Relaxed structures: C5H4N2O3S2

Hydrostatic pressure was applied to C5H4N2O3S2. The atoms and the lattice relaxed at each pressure.

C5H4N2O3S2 (P-1), relaxed in r2SCAN+D3(BJ):
{"group": "P-1", "cell": {"a": 5.737, "b": 7.319, "c": 9.012, "alpha": 103.35, "beta": 100.86, "gamma": 104.0}, "sites": [["C", "2i", 0.0037, 0.2697, 0.6407], ["C", "2i", 0.0143, 0.5378, 0.2666], ["C", "2i", 0.1091, 0.6551, 0.7556], ["C", "2i", 0.2293, 0.3396, 0.0826], ["C", "2i", 0.3225, 0.7436, 0.6954], ["H", "2i", 0.1738, 0.134, 0.4926], ["H", "2i", 0.286, 0.3962, 0.5561], ["H", "2i", 0.3725, 0.0292, 0.8326], ["H", "2i", 0.4334, 0.9987, 0.2916], ["N", "2i", 0.1695, 0.2668, 0.5576], ["N", "2i", 0.4224, 0.9394, 0.7492], ["O", "2i", 0.1468, 0.8828, 0.3545], ["O", "2i", 0.3568, 0.2876, 0.9977], ["O", "2i", 0.4036, 0.6432, 0.5995], ["S", "2i", 0.0002, 0.8257, 0.868], ["S", "2i", 0.2542, 0.585, 0.175]]}

C5H4N2O3S2 (P-1), relaxed in r2SCAN+D3(BJ)-ATM:
{"group": "P-1", "cell": {"a": 5.756, "b": 7.344, "c": 9.05, "alpha": 103.56, "beta": 100.58, "gamma": 104.16}, "sites": [["C", "2i", 0.0032, 0.2697, 0.6404], ["C", "2i", 0.0145, 0.538, 0.2669], ["C", "2i", 0.109, 0.6546, 0.7555], ["C", "2i", 0.2292, 0.34, 0.0831], ["C", "2i", 0.3224, 0.7429, 0.6954], ["H", "2i", 0.1726, 0.1344, 0.4922], ["H", "2i", 0.2847, 0.3962, 0.5556], ["H", "2i", 0.3727, 0.0281, 0.8325], ["H", "2i", 0.4335, 0.9998, 0.2913], ["N", "2i", 0.1683, 0.2669, 0.557], ["N", "2i", 0.4226, 0.9384, 0.7494], ["O", "2i", 0.1467, 0.8824, 0.3545], ["O", "2i", 0.3566, 0.2881, 0.9986], ["O", "2i", 0.4031, 0.6426, 0.5995], ["S", "2i", 0.0008, 0.825, 0.868], ["S", "2i", 0.2541, 0.585, 0.1755]]}

C5H4N2O3S2 (P-1), at 0.5 GPa, relaxed in rVV10:
{"group": "P-1", "cell": {"a": 5.728, "b": 7.3, "c": 8.906, "alpha": 102.83, "beta": 101.5, "gamma": 103.71}, "sites": [["C", "2i", 0.0051, 0.269, 0.6423], ["C", "2i", 0.0149, 0.5383, 0.2657], ["C", "2i", 0.1081, 0.6556, 0.7557], ["C", "2i", 0.2322, 0.339, 0.0803], ["C", "2i", 0.3224, 0.745, 0.6955], ["H", "2i", 0.1776, 0.131, 0.4935], ["H", "2i", 0.2909, 0.3953, 0.557], ["H", "2i", 0.3734, 0.0326, 0.835], ["H", "2i", 0.4312, 0.9951, 0.2914], ["N", "2i", 0.1742, 0.2651, 0.5598], ["N", "2i", 0.4234, 0.9421, 0.7501], ["O", "2i", 0.1479, 0.8856, 0.3538], ["O", "2i", 0.3602, 0.2864, 0.9936], ["O", "2i", 0.4048, 0.6441, 0.5979], ["S", "2i", 0.004, 0.1722, 0.1326], ["S", "2i", 0.2575, 0.5865, 0.1734]]}

C5H4N2O3S2 (P-1), at 1 GPa, relaxed in r2SCAN+D3(BJ):
{"group": "P-1", "cell": {"a": 5.678, "b": 7.244, "c": 8.778, "alpha": 102.58, "beta": 102.21, "gamma": 103.73}, "sites": [["C", "2i", 0.0045, 0.2687, 0.6412], ["C", "2i", 0.0139, 0.5383, 0.2656], ["C", "2i", 0.1117, 0.6558, 0.7577], ["C", "2i", 0.2285, 0.3396, 0.0798], ["C", "2i", 0.3254, 0.7455, 0.6966], ["H", "2i", 0.1758, 0.1325, 0.4921], ["H", "2i", 0.2891, 0.3966, 0.5565], ["H", "2i", 0.3728, 0.033, 0.8335], ["H", "2i", 0.431, 0.9948, 0.2915], ["N", "2i", 0.1718, 0.2661, 0.558], ["N", "2i", 0.4243, 0.9425, 0.7501], ["O", "2i", 0.1476, 0.8851, 0.3545], ["O", "2i", 0.3561, 0.2876, 0.9935], ["O", "2i", 0.4076, 0.6448, 0.5999], ["S", "2i", 0.0036, 0.827, 0.8716], ["S", "2i", 0.2568, 0.5861, 0.1749]]}

C5H4N2O3S2 (P-1), at 1 GPa, relaxed in r2SCAN+D3(BJ)-ATM:
{"group": "P-1", "cell": {"a": 5.694, "b": 7.261, "c": 8.8, "alpha": 102.7, "beta": 101.99, "gamma": 103.85}, "sites": [["C", "2i", 0.0042, 0.2688, 0.6412], ["C", "2i", 0.0139, 0.5384, 0.2657], ["C", "2i", 0.1116, 0.6554, 0.7576], ["C", "2i", 0.2285, 0.3399, 0.0802], ["C", "2i", 0.3252, 0.745, 0.6967], ["H", "2i", 0.1753, 0.1328, 0.4921], ["H", "2i", 0.2884, 0.3966, 0.5565], ["H", "2i", 0.373, 0.0321, 0.8336], ["H", "2i", 0.4311, 0.9957, 0.2913], ["N", "2i", 0.1712, 0.2662, 0.5579], ["N", "2i", 0.4244, 0.9418, 0.7503], ["O", "2i", 0.1475, 0.8848, 0.3544], ["O", "2i", 0.3561, 0.2879, 0.9941], ["O", "2i", 0.4071, 0.6444, 0.6001], ["S", "2i", 0.0037, 0.8264, 0.8714], ["S", "2i", 0.2565, 0.5861, 0.175]]}

C5H4N2O3S2 (P-1), at 1.5 GPa, relaxed in r2SCAN+D3(BJ):
{"group": "P-1", "cell": {"a": 5.655, "b": 7.212, "c": 8.691, "alpha": 102.29, "beta": 102.69, "gamma": 103.63}, "sites": [["C", "2i", 0.005, 0.2685, 0.6415], ["C", "2i", 0.0137, 0.5383, 0.2653], ["C", "2i", 0.1124, 0.6563, 0.7582], ["C", "2i", 0.2285, 0.3394, 0.079], ["C", "2i", 0.3263, 0.7465, 0.6969], ["H", "2i", 0.177, 0.132, 0.4921], ["H", "2i", 0.2904, 0.3969, 0.5567], ["H", "2i", 0.3731, 0.0347, 0.834], ["H", "2i", 0.43, 0.993, 0.2915], ["N", "2i", 0.173, 0.2659, 0.5583], ["N", "2i", 0.425, 0.944, 0.7504], ["O", "2i", 0.1478, 0.8859, 0.3544], ["O", "2i", 0.3562, 0.2874, 0.9921], ["O", "2i", 0.4088, 0.6457, 0.5998], ["S", "2i", 0.0043, 0.8278, 0.8725], ["S", "2i", 0.2577, 0.5863, 0.1749]]}

C5H4N2O3S2 (P-1), at 1.5 GPa, relaxed in r2SCAN+D3(BJ)-ATM:
{"group": "P-1", "cell": {"a": 5.671, "b": 7.229, "c": 8.71, "alpha": 102.4, "beta": 102.49, "gamma": 103.75}, "sites": [["C", "2i", 0.0048, 0.2686, 0.6415], ["C", "2i", 0.0138, 0.5384, 0.2654], ["C", "2i", 0.1124, 0.6559, 0.7582], ["C", "2i", 0.2284, 0.3397, 0.0792], ["C", "2i", 0.3262, 0.7459, 0.697], ["H", "2i", 0.1764, 0.1323, 0.4921], ["H", "2i", 0.2897, 0.3968, 0.5566], ["H", "2i", 0.3733, 0.0339, 0.8341], ["H", "2i", 0.43, 0.9939, 0.2912], ["N", "2i", 0.1724, 0.266, 0.5581], ["N", "2i", 0.4252, 0.9433, 0.7506], ["O", "2i", 0.1477, 0.8856, 0.3543], ["O", "2i", 0.3561, 0.2877, 0.9926], ["O", "2i", 0.4084, 0.6452, 0.6], ["S", "2i", 0.0046, 0.8272, 0.8725], ["S", "2i", 0.2575, 0.5864, 0.175]]}
